Relaxed structures: In3Al3As2Sb4

A uniaxial stress strained In3Al3As2Sb4 along [001]. Positive strain is tensile. Indices refer to the conventional cell of the ordered crystal (Cm). The atoms and the rest of the lattice relaxed, so that the only stress is the imposed one.

In3Al3As2Sb4 (Cm), +0.75% uniaxial strain along [001], relaxed in PBE (VASP):
{"group": "Cm", "cell": {"a": 19.219, "b": 4.439, "c": 8.976, "beta": 103.94}, "sites": [["Al", "2a", 0.1737, 0.5, 0.3397], ["Al", "2a", 0.3374, 0, 0.6575], ["Al", "2a", 0.4943, 0.5, 0.9835], ["As", "2a", 0.2482, 0, 0.3894], ["As", "2a", 0.4119, 0.5, 0.7086], ["In", "2a", 0.1674, 0.5, 0.835], ["In", "2a", 0.3279, 0, 0.1797], ["In", "2a", 0.4967, 0.5, 0.5077], ["Sb", "2a", 0.0802, 0.5, 0.0487], ["Sb", "2a", 0.0871, 0.5, 0.5332], ["Sb", "2a", 0.2575, 0, 0.8664], ["Sb", "2a", 0.4177, 0.5, 0.2006]]}

In3Al3As2Sb4 (Cm), +1.5% uniaxial strain along [001], relaxed in PBE (VASP):
{"group": "Cm", "cell": {"a": 19.16, "b": 4.437, "c": 9.043, "beta": 104.07}, "sites": [["Al", "2a", 0.1735, 0.5, 0.3397], ["Al", "2a", 0.3372, 0, 0.6575], ["Al", "2a", 0.4941, 0.5, 0.9835], ["As", "2a", 0.2484, 0, 0.3892], ["As", "2a", 0.412, 0.5, 0.7086], ["In", "2a", 0.1672, 0.5, 0.8348], ["In", "2a", 0.3277, 0, 0.1795], ["In", "2a", 0.4964, 0.5, 0.5075], ["Sb", "2a", 0.0804, 0.5, 0.0486], ["Sb", "2a", 0.0873, 0.5, 0.5335], ["Sb", "2a", 0.2578, 0, 0.8668], ["Sb", "2a", 0.418, 0.5, 0.2008]]}

In3Al3As2Sb4 (Cm), +2.25% uniaxial strain along [001], relaxed in PBE (VASP):
{"group": "Cm", "cell": {"a": 19.101, "b": 4.436, "c": 9.109, "beta": 104.2}, "sites": [["Al", "2a", 0.1733, 0.5, 0.3397], ["Al", "2a", 0.337, 0, 0.6575], ["Al", "2a", 0.4939, 0.5, 0.9834], ["As", "2a", 0.2485, 0, 0.3891], ["As", "2a", 0.412, 0.5, 0.7086], ["In", "2a", 0.167, 0.5, 0.8346], ["In", "2a", 0.3276, 0, 0.1793], ["In", "2a", 0.4962, 0.5, 0.5074], ["Sb", "2a", 0.0805, 0.5, 0.0485], ["Sb", "2a", 0.0875, 0.5, 0.5339], ["Sb", "2a", 0.2581, 0, 0.8671], ["Sb", "2a", 0.4183, 0.5, 0.201]]}

In3Al3As2Sb4 (Cm), +2.25% uniaxial strain along [001], other dimensions held, relaxed in PBE (VASP):
{"group": "Cm", "cell": {"a": 19.303, "b": 4.44, "c": 9.109, "beta": 104.1}, "sites": [["Al", "2a", 0.0059, 0, 0.0161], ["Al", "2a", 0.163, 0.5, 0.3422], ["Al", "2a", 0.3266, 0, 0.66], ["As", "2a", 0.0878, 0, 0.2912], ["As", "2a", 0.2513, 0.5, 0.611], ["In", "2a", 0.0038, 0, 0.4929], ["In", "2a", 0.1724, 0.5, 0.8212], ["In", "2a", 0.3331, 0, 0.1657], ["Sb", "2a", 0.0819, 0, 0.7989], ["Sb", "2a", 0.2423, 0.5, 0.1331], ["Sb", "2a", 0.4126, 0, 0.4662], ["Sb", "2a", 0.4194, 0, 0.9516]]}
